Relaxed structures: Mg4Zr8In19Pb

A second Pb atom was put on In sites at different distances from the first, in Pb-doped MgZr2In5. All runs used one cell of 32 atoms, in which the atoms and the lattice relaxed.

Mg4Zr8In19Pb (Cm), relaxed in r2SCAN:
{"group": "Cm", "cell": {"a": 12.58, "b": 8.894, "c": 12.611, "beta": 90.48}, "sites": [["In", "2a", 0.0054, 0, 0.7546], ["In", "2a", 0.0057, 0.5, 0.7543], ["In", "2a", 0.2414, 0.5, 0.2556], ["In", "2a", 0.2471, 0, 0.2538], ["In", "2a", 0.2513, 0, 0.9993], ["In", "2a", 0.2528, 0.5, 0.9994], ["In", "2a", 0.2556, 0, 0.7457], ["In", "2a", 0.2559, 0.5, 0.7456], ["In", "2a", 0.4947, 0, 0.2454], ["In", "2a", 0.4982, 0.5, 0.5037], ["In", "2a", 0.4989, 0, 0.5004], ["In", "4b", 0.1202, 0.2531, 0.1157], ["In", "4b", 0.1321, 0.251, 0.6188], ["In", "4b", 0.3637, 0.2479, 0.3841], ["In", "4b", 0.3842, 0.2492, 0.8814], ["Mg", "2a", 0.0011, 0.5, 0.9991], ["Mg", "2a", 0.0026, 0, 0.9974], ["Mg", "2a", 0.2475, 0, 0.5008], ["Mg", "2a", 0.249, 0.5, 0.5005], ["Pb", "2a", 0.4946, 0.5, 0.2444], ["Zr", "4b", 0.1136, 0.2485, 0.3696], ["Zr", "4b", 0.1352, 0.2502, 0.8689], ["Zr", "4b", 0.3674, 0.2492, 0.1307], ["Zr", "4b", 0.3827, 0.2495, 0.6309]]}

Mg4Zr8In19Pb (Cm), relaxed in PBEsol:
{"group": "Cm", "cell": {"a": 12.467, "b": 8.832, "c": 12.493, "beta": 90.46}, "sites": [["In", "2a", 0.0064, 0, 0.7543], ["In", "2a", 0.0066, 0.5, 0.754], ["In", "2a", 0.2405, 0.5, 0.2552], ["In", "2a", 0.2461, 0, 0.2535], ["In", "2a", 0.2511, 0, 0.9993], ["In", "2a", 0.2527, 0.5, 0.9993], ["In", "2a", 0.2564, 0, 0.746], ["In", "2a", 0.2569, 0.5, 0.7457], ["In", "2a", 0.4937, 0, 0.2458], ["In", "2a", 0.4984, 0.5, 0.5036], ["In", "2a", 0.499, 0, 0.5004], ["In", "4b", 0.1195, 0.253, 0.1157], ["In", "4b", 0.1327, 0.251, 0.6186], ["In", "4b", 0.3634, 0.2478, 0.3841], ["In", "4b", 0.3845, 0.2493, 0.8815], ["Mg", "2a", 0.001, 0.5, 0.9991], ["Mg", "2a", 0.0025, 0, 0.9972], ["Mg", "2a", 0.2476, 0, 0.5009], ["Mg", "2a", 0.2492, 0.5, 0.5005], ["Pb", "2a", 0.4935, 0.5, 0.245], ["Zr", "4b", 0.1132, 0.2486, 0.3693], ["Zr", "4b", 0.1357, 0.2505, 0.8685], ["Zr", "4b", 0.3667, 0.2494, 0.131], ["Zr", "4b", 0.3835, 0.2495, 0.6313]]}

Mg2Zr4In9Pb (Cm), close pair, relaxed in r2SCAN:
{"group": "Cm", "cell": {"a": 12.624, "b": 8.908, "c": 12.673, "beta": 90.04}, "sites": [["In", "2a", 0, 0.5, 0.5015], ["In", "2a", 0.0013, 0, 0.5042], ["In", "2a", 0.0064, 0.5, 0.7542], ["In", "2a", 0.0064, 0, 0.7545], ["In", "2a", 0.2412, 0.5, 0.2554], ["In", "2a", 0.2495, 0, 0.9956], ["In", "2a", 0.2518, 0.5, 0.9986], ["In", "2a", 0.256, 0, 0.7455], ["In", "2a", 0.2565, 0.5, 0.7457], ["In", "2a", 0.4965, 0, 0.2456], ["In", "4b", 0.1164, 0.255, 0.1133], ["In", "4b", 0.1335, 0.2516, 0.6189], ["In", "4b", 0.3668, 0.2507, 0.3871], ["In", "4b", 0.3836, 0.2502, 0.8809], ["Mg", "2a", 0.0016, 0, 0.9967], ["Mg", "2a", 0.2501, 0, 0.5037], ["Mg", "2a", 0.2504, 0.5, 0.5016], ["Mg", "2a", 0.4986, 0, 0.9979], ["Pb", "2a", 0.2461, 0, 0.2556], ["Pb", "2a", 0.491, 0.5, 0.2437], ["Zr", "4b", 0.1146, 0.2507, 0.3699], ["Zr", "4b", 0.1346, 0.2507, 0.868], ["Zr", "4b", 0.3643, 0.2473, 0.1296], ["Zr", "4b", 0.3846, 0.2499, 0.6323]]}

Mg2Zr4In9Pb (Cm), close pair, relaxed in PBEsol:
{"group": "Cm", "cell": {"a": 12.511, "b": 8.849, "c": 12.545, "beta": 90.0}, "sites": [["In", "2a", 0.0012, 0, 0.4957], ["In", "2a", 0.0077, 0.5, 0.2461], ["In", "2a", 0.0079, 0, 0.2457], ["In", "2a", 0.2397, 0.5, 0.745], ["In", "2a", 0.2496, 0, 0.0044], ["In", "2a", 0.2517, 0.5, 0.0013], ["In", "2a", 0.2574, 0, 0.2543], ["In", "2a", 0.2579, 0.5, 0.254], ["In", "2a", 0.495, 0, 0.7538], ["In", "2a", 0.5, 0, 0.4986], ["In", "4b", 0.1158, 0.2551, 0.8865], ["In", "4b", 0.1346, 0.2517, 0.381], ["In", "4b", 0.3656, 0.2507, 0.6134], ["In", "4b", 0.3843, 0.2502, 0.119], ["Mg", "2a", 0.0017, 0, 0.0031], ["Mg", "2a", 0.2502, 0.5, 0.4988], ["Mg", "2a", 0.2502, 0, 0.4964], ["Mg", "2a", 0.4986, 0, 0.0019], ["Pb", "2a", 0.2447, 0, 0.7454], ["Pb", "2a", 0.4896, 0.5, 0.7556], ["Zr", "4b", 0.1135, 0.2497, 0.6305], ["Zr", "4b", 0.1355, 0.251, 0.1321], ["Zr", "4b", 0.3636, 0.248, 0.8699], ["Zr", "4b", 0.3856, 0.2501, 0.3676]]}

Mg2Zr4In9Pb (Cm), middle pair, relaxed in r2SCAN:
{"group": "Cm", "cell": {"a": 12.616, "b": 8.917, "c": 12.668, "beta": 91.0}, "sites": [["In", "2a", 0.0071, 0, 0.7539], ["In", "2a", 0.0086, 0.5, 0.754], ["In", "2a", 0.2384, 0.5, 0.2585], ["In", "2a", 0.2445, 0, 0.2546], ["In", "2a", 0.2517, 0, 0.9987], ["In", "2a", 0.2577, 0, 0.7448], ["In", "2a", 0.2584, 0.5, 0.7423], ["In", "2a", 0.4931, 0, 0.2464], ["In", "2a", 0.498, 0.5, 0.5037], ["In", "2a", 0.4989, 0, 0.5006], ["In", "4b", 0.1167, 0.2498, 0.1176], ["In", "4b", 0.1333, 0.2501, 0.6182], ["In", "4b", 0.3622, 0.2473, 0.3845], ["In", "4b", 0.3879, 0.2461, 0.8795], ["Mg", "2a", 0.0047, 0, 0.9956], ["Mg", "2a", 0.2474, 0, 0.5008], ["Mg", "2a", 0.2489, 0.5, 0.5005], ["Mg", "2a", 0.4999, 0, 0.0009], ["Pb", "2a", 0.2535, 0.5, 0.9995], ["Pb", "2a", 0.4913, 0.5, 0.2444], ["Zr", "4b", 0.1114, 0.2482, 0.3705], ["Zr", "4b", 0.138, 0.2501, 0.8673], ["Zr", "4b", 0.3648, 0.2477, 0.1323], ["Zr", "4b", 0.3846, 0.2492, 0.6304]]}

Mg2Zr4In9Pb (Cm), middle pair, relaxed in PBEsol:
{"group": "Cm", "cell": {"a": 12.502, "b": 8.859, "c": 12.544, "beta": 90.94}, "sites": [["In", "2a", 0.0081, 0, 0.7536], ["In", "2a", 0.0096, 0.5, 0.7537], ["In", "2a", 0.2376, 0.5, 0.258], ["In", "2a", 0.2435, 0, 0.2544], ["In", "2a", 0.2514, 0, 0.9988], ["In", "2a", 0.2586, 0, 0.7451], ["In", "2a", 0.2594, 0.5, 0.7426], ["In", "2a", 0.4921, 0, 0.2468], ["In", "2a", 0.4982, 0.5, 0.5037], ["In", "2a", 0.4991, 0, 0.5005], ["In", "4b", 0.116, 0.2499, 0.1176], ["In", "4b", 0.1339, 0.2502, 0.6181], ["In", "4b", 0.362, 0.2472, 0.3845], ["In", "4b", 0.3882, 0.2462, 0.8796], ["Mg", "2a", 0.0046, 0, 0.9956], ["Mg", "2a", 0.2476, 0, 0.5009], ["Mg", "2a", 0.2491, 0.5, 0.5004], ["Mg", "2a", 0.4997, 0, 0.0009], ["Pb", "2a", 0.2533, 0.5, 0.9995], ["Pb", "2a", 0.49, 0.5, 0.2451], ["Zr", "4b", 0.1111, 0.2482, 0.3701], ["Zr", "4b", 0.1385, 0.2501, 0.867], ["Zr", "4b", 0.364, 0.2475, 0.1326], ["Zr", "4b", 0.3854, 0.249, 0.6307]]}

Mg2Zr4In9Pb (P1), far pair, relaxed in r2SCAN:
32
Lattice="-6.3002 0.0397 -4.4726 6.3012 -0.0394 -4.474 0.079 -12.6374 0.0005" pbc="T T T"
Pb 1.509 -11.172 -6.704
Zr -1.662 -10.942 -6.705
Zr 1.51 -7.983 -6.706
In -1.62 -7.79 -6.702
In 1.756 -4.874 -6.691
Zr -1.386 -4.66 -6.718
Zr 1.716 -1.704 -6.7
In -1.471 -1.447 -6.681
In 6.26 -9.55 -4.503
In -3.173 -9.383 -4.497
In -6.238 -6.316 -4.475
Mg -3.103 -6.301 -4.475
In 0.056 -6.317 -4.47
Mg 3.218 -6.345 -4.47
In -3.007 -3.218 -4.481
In 3.223 -3.241 -4.464
Pb -6.2 -3.05 -4.473
In 0.101 -3.105 -4.471
In -3.158 0 -4.505
Mg 0.064 -12.635 -4.446
In -0.041 -9.507 -4.444
In 3.131 -9.424 -4.449
In 3.165 -0.036 -4.442
In 1.752 -4.865 -2.254
In -1.498 -1.46 -2.266
In 1.52 -11.148 -2.242
Zr -1.652 -10.962 -2.241
Zr 1.515 -7.978 -2.241
In -1.639 -7.799 -2.244
Zr -1.402 -4.66 -2.227
Zr 1.692 -1.674 -2.246
Mg 0.042 -12.608 -0.027

Mg2Zr4In9Pb (P1), far pair, relaxed in PBEsol:
32
Lattice="-6.2402 0.0358 -4.444 6.2405 -0.0357 -4.4444 0.0715 -12.5101 0.0002" pbc="T T T"
Pb 1.484 -11.057 -6.66
Zr -1.65 -10.833 -6.66
Zr 1.482 -7.907 -6.663
In -1.617 -7.712 -6.659
Zr -1.367 -4.605 -6.676
Zr 1.706 -1.685 -6.656
In 1.739 -4.822 -6.647
In -1.446 -1.435 -6.638
In 6.181 -9.447 -4.474
In -3.162 -9.295 -4.469
In -2.968 -3.18 -4.452
In -3.129 0.001 -4.476
In -0.059 -9.407 -4.416
In 3.083 -9.333 -4.419
In -6.185 -6.256 -4.446
In 0.049 -6.254 -4.442
Mg 3.182 -6.281 -4.441
Mg -3.079 -6.238 -4.447
In 3.204 -3.201 -4.436
In 0.112 -3.08 -4.439
Pb -6.128 -3.031 -4.447
Mg -0.014 0 -4.413
In 3.135 -0.033 -4.412
In 1.495 -11.036 -2.228
Zr -1.656 -10.847 -2.228
Zr 1.486 -7.901 -2.226
In -1.636 -7.721 -2.23
In 1.737 -4.815 -2.24
Zr -1.389 -4.612 -2.213
Zr 1.687 -1.661 -2.23
In -1.477 -1.448 -2.25
Mg 0.036 -12.482 -0.032
